Computed properties of TiNb4C2N3 (R-3m)

TiNb4C2N3 was derived from HfNb4C2N3 (R-3m; itself made from NbN by substitution) by replacing Hf by Ti.

Method
We optimised the atoms and lattice with plane-wave PBE in VASP, keeping the symmetry. For comparison we relaxed it with the machine-learned potential PET-MAD-S 1.6.

Computing times, on virtual CPUs of a shared server
Method | k-points | One run
PBE (VASP) | 11×11×11 | 2.8 min on 8 CPUs
r2SCAN (VASP) | 11×11×11 | 10 min on 8 CPUs
PET-MAD-S 1.6 | n/a | under 1 s on 1 CPU
One run is the wall time to compute the 10-atom cell from scratch, at fixed geometry with those k-points, plus any analysis of its bands, orbitals and charges, which differs between methods.

A machine-learned potential finds that this structure, once disturbed, distorts and gains at least 21 meV per atom. The density of states is a broadened average over interpolated bands, and can be 20% or more from the value at the Fermi level itself. The formation energy's elemental references include diamond-cubic C.

Properties
Formation energy (eV/atom): PBE gives −0.927, PET-MAD-S 1.6 gives −1.056
Volume per atom (Å³): PBE gives 10.78, PET-MAD-S 1.6 gives 10.83
Bulk modulus (GPa): PET-MAD-S 1.6 gives 258
Density of states at E_F (states/eV per atom): PBE gives 0.40

It has no band gap in PBE, and the states at the Fermi level are mainly Nb d.

Stability
At 0 K, PET-MAD-S 1.6 finds it unstable, with imaginary vibration in a supercell of 40 atoms (down to 216i cm⁻¹).

Structure
data_TiNb4C2N3
_symmetry_space_group_name_H-M 'R-3m'
_symmetry_Int_Tables_number 166
_cell_length_a 3.119
_cell_length_b 3.119
_cell_length_c 38.385
_cell_angle_alpha 90
_cell_angle_beta 90
_cell_angle_gamma 120
loop_
_atom_site_label
_atom_site_fract_x
_atom_site_fract_y
_atom_site_fract_z
C1 0 0 0.1993
N1 0 0 0.3998
N2 0 0 0
Nb1 0 0 0.1015
Nb2 0 0 0.3
Ti1 0 0 0.5